Relaxed structures: CuGaSe2

A uniaxial stress strained CuGaSe2 along [001]. Positive strain is tensile. The atoms and the rest of the lattice relaxed, so that the only stress is the imposed one.

CuGaSe2 (P4/mmm), unstable to distortion according to a learned potential, relaxed in PBEsol (Quantum ESPRESSO) (doubtful):
{"group": "P4/mmm", "cell": {"a": 3.703, "c": 5.167}, "sites": [["Cu", "1a", 0, 0, 0], ["Ga", "1d", 0.5, 0.5, 0.5], ["Se", "1b", 0, 0, 0.5], ["Se", "1c", 0.5, 0.5, 0]]}

CuGaSe2 (P4/mmm), -3% uniaxial strain along [001], relaxed in PBEsol (Quantum ESPRESSO) (doubtful):
{"group": "P4/mmm", "cell": {"a": 3.728, "c": 5.01}, "sites": [["Cu", "1a", 0, 0, 0], ["Ga", "1d", 0.5, 0.5, 0.5], ["Se", "1b", 0, 0, 0.5], ["Se", "1c", 0.5, 0.5, 0]]}

CuGaSe2 (P4/mmm), -1.5% uniaxial strain along [001], relaxed in PBEsol (Quantum ESPRESSO) (doubtful):
{"group": "P4/mmm", "cell": {"a": 3.716, "c": 5.088}, "sites": [["Cu", "1a", 0, 0, 0], ["Ga", "1d", 0.5, 0.5, 0.5], ["Se", "1b", 0, 0, 0.5], ["Se", "1c", 0.5, 0.5, 0]]}

CuGaSe2 (P4/mmm), +1.5% uniaxial strain along [001], relaxed in PBEsol (Quantum ESPRESSO) (doubtful):
{"group": "P4/mmm", "cell": {"a": 3.692, "c": 5.243}, "sites": [["Cu", "1a", 0, 0, 0], ["Ga", "1d", 0.5, 0.5, 0.5], ["Se", "1b", 0, 0, 0.5], ["Se", "1c", 0.5, 0.5, 0]]}

CuGaSe2 (P4/mmm), +3% uniaxial strain along [001], relaxed in PBEsol (Quantum ESPRESSO) (doubtful):
{"group": "P4/mmm", "cell": {"a": 3.683, "c": 5.32}, "sites": [["Cu", "1a", 0, 0, 0], ["Ga", "1d", 0.5, 0.5, 0.5], ["Se", "1b", 0, 0, 0.5], ["Se", "1c", 0.5, 0.5, 0]]}

CuGaSe2 (P4/mmm), +3% uniaxial strain along [001], other dimensions held, relaxed in PBEsol (Quantum ESPRESSO) (doubtful):
{"group": "P4/mmm", "cell": {"a": 3.701, "c": 5.32}, "sites": [["Cu", "1a", 0, 0, 0], ["Ga", "1d", 0.5, 0.5, 0.5], ["Se", "1b", 0, 0, 0.5], ["Se", "1c", 0.5, 0.5, 0]]}
